Relaxed structures: CuZrF6

The crystal structure of CuZrF6 was changed from P-3 to Fm-3m, C2/m or R-3. The composition was held, and the atoms and the lattice relaxed within each structure's symmetry.

CuZrF6 (P-3), spin-polarized, unstable to distortion according to a learned potential, relaxed in r2SCAN+D3(BJ) (VASP):
{"group": "P-3", "cell": {"a": 5.341, "c": 13.22}, "sites": [["Cu", "1a", 0, 0, 0], ["Cu", "2d", "1/3", "2/3", 0.9865], ["F", "6g", 0.0073, 0.6583, 0.7569], ["F", "6g", 0.0169, 0.6747, 0.0708], ["F", "6g", 0.0799, 0.7329, 0.415], ["Zr", "1b", 0, 0, 0.5], ["Zr", "2d", "1/3", "2/3", 0.2945]]}

CuZrF6 (P-3), spin-polarized, unstable to distortion according to a learned potential, relaxed in rev-vdW-DF2 (VASP):
{"group": "P-3", "cell": {"a": 5.407, "c": 13.565}, "sites": [["Cu", "1a", 0, 0, 0], ["Cu", "2d", "1/3", "2/3", 0.9903], ["F", "6g", 0.0009, 0.6512, 0.7546], ["F", "6g", 0.0119, 0.6723, 0.0695], ["F", "6g", 0.0828, 0.7381, 0.4166], ["Zr", "1b", 0, 0, 0.5], ["Zr", "2d", "1/3", "2/3", 0.2988]]}

CuZrF6 (Fm-3m), spin-polarized, unstable to distortion according to a learned potential, relaxed in r2SCAN+D3(BJ) (VASP):
{"group": "Fm-3m", "cell": {"a": 8.011}, "sites": [["Cu", "4a", 0, 0, 0], ["F", "24e", 0, 0, 0.249], ["Zr", "4b", 0, 0, 0.5]]}

CuZrF6 (Fm-3m), spin-polarized, unstable to distortion according to a learned potential, relaxed in rev-vdW-DF2 (VASP):
{"group": "Fm-3m", "cell": {"a": 8.065}, "sites": [["Cu", "4a", 0, 0, 0], ["F", "24e", 0, 0, 0.2497], ["Zr", "4b", 0, 0, 0.5]]}

CuZrF6 (I4/m), spin-polarized, unstable to distortion according to a learned potential, relaxed in r2SCAN+D3(BJ) (VASP):
{"group": "I4/m", "cell": {"a": 5.462, "c": 8.322}, "sites": [["Cu", "2a", 0, 0, 0], ["F", "4e", 0, 0, 0.2613], ["F", "8h", 0.1883, 0.702, 0], ["Zr", "2b", 0, 0, 0.5]]}

CuZrF6 (I4/m), spin-polarized, unstable to distortion according to a learned potential, relaxed in rev-vdW-DF2 (VASP):
{"group": "I4/m", "cell": {"a": 5.557, "c": 8.122}, "sites": [["Cu", "2a", 0, 0, 0], ["F", "4e", 0, 0, 0.2522], ["F", "8h", 0.1928, 0.696, 0], ["Zr", "2b", 0, 0, 0.5]]}

CuZrF6 (R-3), spin-polarized, unstable to distortion according to a learned potential, relaxed in r2SCAN+D3(BJ) (VASP):
{"group": "R-3", "cell": {"a": 5.126, "c": 14.132}, "sites": [["Cu", "3a", 0, 0, 0], ["F", "18f", 0.0031, 0.6337, 0.7501], ["Zr", "3b", 0, 0, 0.5]]}

CuZrF6 (R-3), spin-polarized, unstable to distortion according to a learned potential, relaxed in rev-vdW-DF2 (VASP):
{"group": "R-3", "cell": {"a": 5.196, "c": 14.197}, "sites": [["Cu", "3a", 0, 0, 0], ["F", "18f", 0.0016, 0.3724, 0.7503], ["Zr", "3b", 0, 0, 0.5]]}
